Relaxed structures: NbN

In NbN, every Nb atom was replaced by Al, Ta or W. Each began in the structure of NbN, and the atoms and the lattice relaxed within its symmetry.

NbN (P63mc), unstable to distortion according to a learned potential, relaxed in PBEsol (our DFT code):
{"group": "P6_3mc", "cell": {"a": 3.156, "c": 5.973}, "sites": [["N", "2b", "1/3", "2/3", 0.3575], ["Nb", "2b", "1/3", "2/3", 0.0275]]}

NbN (P63mc), unstable to distortion according to a learned potential, relaxed in WC (Quantum ESPRESSO):
{"group": "P6_3mc", "cell": {"a": 3.161, "c": 5.982}, "sites": [["N", "2b", "1/3", "2/3", 0.3574], ["Nb", "2b", "1/3", "2/3", 0.0276]]}

TaN (P63mc), unstable to distortion according to a learned potential, relaxed in PBEsol (our DFT code):
{"group": "P6_3mc", "cell": {"a": 3.122, "c": 6.053}, "sites": [["N", "2b", "1/3", "2/3", 0.3548], ["Ta", "2b", "1/3", "2/3", 0.0302]]}

WN (P63mc), relaxed in WC (Quantum ESPRESSO):
{"group": "P6_3mc", "cell": {"a": 2.893, "c": 6.43}, "sites": [["N", "2b", "1/3", "2/3", 0.3475], ["W", "2b", "1/3", "2/3", 0.0375]]}

AlN (P63mc), held on the lattice of NbN, relaxed in PBEsol (our DFT code):
{"group": "P6_3mc", "cell": {"a": 3.156, "c": 5.973}, "sites": [["Al", "2b", "1/3", "2/3", 0.9885], ["N", "2b", "1/3", "2/3", 0.3965]]}

AlN (P63mc), held on the lattice of NbN, relaxed in r2SCAN (our DFT code):
{"group": "P6_3mc", "cell": {"a": 3.176, "c": 6.012}, "sites": [["Al", "2b", "1/3", "2/3", 0.9782], ["N", "2b", "1/3", "2/3", 0.4068]]}
